CuCoF4 (Immm)

CuCoF4 was derived from AgCoF4 (C2/m) by replacing Ag by Cu.

VASP relaxed the cell in PBEsol, with PBE PAW potentials (F, Co, Cu), a 520 eV cutoff, Gaussian smearing of 0.1 eV. That geometry also served for MGGAC (VASP). A copy was also relaxed with the machine-learned potential CHGNet 0.3.0.

Computing times, on virtual CPUs of a shared Intel Xeon server
Method | k-points | One run
PBEsol (VASP) | 6×6×6 | not given
MGGAC (VASP) | 6×6×6 | not given
HSE06 (VASP) | 4×4×4 | not given
CHGNet 0.3.0 | n/a | under 1 s on 1 CPU
PBEsol+DMFT (w2dynamics) | 8×8×8 | 13 min on 16 CPUs
One run is the wall time to compute the 12-atom cell from scratch, at fixed geometry with those k-points, plus any analysis of its bands, orbitals and charges, which differs between methods. DMFT's k-points and times are for primitive cells, which can have fewer atoms, and one run covers its bands and all the iterations of its loop.

A machine-learned potential finds that this structure, once disturbed, distorts and gains at least 16 meV per atom. MGGAC is a meta-GGA whose exchange comes from a model hole and depends on the kinetic energy density alone. The density of states is a broadened average over interpolated bands, and can be 20% or more from the value at the Fermi level itself. The spins were started antiparallel, and another order may lie lower.

data_CuCoF4
_symmetry_space_group_name_H-M 'Immm'
_symmetry_Int_Tables_number 71
_cell_length_a 6.317
_cell_length_b 6.503
_cell_length_c 6.584
_cell_angle_alpha 90
_cell_angle_beta 90
_cell_angle_gamma 90
loop_
_atom_site_label
_atom_site_fract_x
_atom_site_fract_y
_atom_site_fract_z
F1 0.5 0.2044 0
F2 0.2511 0 0.3079
Co1 0 0 0.5
Cu1 0.2483 0 0
F3 0 0.2054 0
Co2 0 0.5 0

At 0 K, CHGNet 0.3.0 finds it unstable, with imaginary vibration at the zone centre (down to 106i cm⁻¹).

Property | Method and value
Band gap (eV) | PBEsol gives 0.00, MGGAC gives 0.12
Formation energy (eV/atom) | PBEsol gives −1.590
Spin moment per atom (μB) | PBEsol gives 0.13, MGGAC gives 0.17
Volume per atom (Å³) | PBEsol gives 11.27, CHGNet 0.3.0 gives 11.77
Density of states within 0.4 eV of E_F (states/eV per atom) | PBEsol gives 0.82

It has no band gap in PBEsol, and the states at the Fermi level are mainly Co d and Cu d. Dynamical mean-field theory (PBEsol+DMFT in w2dynamics; U = 8.1 eV and J = 0.88 eV on Co d; U = 9.4 eV and J = 0.98 eV on Cu d; a static U of 12 eV on F p) describes the paramagnet at 600 K. Such results depend on U and J, and a gap is typically 0.6 eV off. The paramagnet is an insulator, whose states are 93% Co and Cu d just below the gap and 97% just above. It has a gap of about 5.7 eV and unscreened d moments of up to 2.9 μB.